Relaxed structures: MgMoN2

Hydrostatic pressure was applied to MgMoN2. The atoms and the lattice relaxed at each pressure.

MgMoN2 (P63/mmc), at 4 GPa, relaxed in PBEsol (VASP):
{"group": "P6_3/mmc", "cell": {"a": 2.886, "c": 10.447}, "sites": [["Mg", "2a", 0, 0, 0], ["Mo", "2d", "1/3", "2/3", 0.75], ["N", "4f", "1/3", "2/3", 0.1275]]}

MgMoN2 (P63/mmc), at 8 GPa, relaxed in PBEsol (VASP):
{"group": "P6_3/mmc", "cell": {"a": 2.873, "c": 10.391}, "sites": [["Mg", "2a", 0, 0, 0], ["Mo", "2d", "1/3", "2/3", 0.75], ["N", "4f", "1/3", "2/3", 0.1271]]}

MgMoN2 (P63/mmc), at 12 GPa, relaxed in PBEsol (VASP):
{"group": "P6_3/mmc", "cell": {"a": 2.862, "c": 10.34}, "sites": [["Mg", "2a", 0, 0, 0], ["Mo", "2d", "1/3", "2/3", 0.75], ["N", "4f", "1/3", "2/3", 0.1267]]}

MgMoN2 (P63/mmc), at 16 GPa, relaxed in PBEsol (VASP):
{"group": "P6_3/mmc", "cell": {"a": 2.851, "c": 10.291}, "sites": [["Mg", "2a", 0, 0, 0], ["Mo", "2d", "1/3", "2/3", 0.75], ["N", "4f", "1/3", "2/3", 0.1263]]}
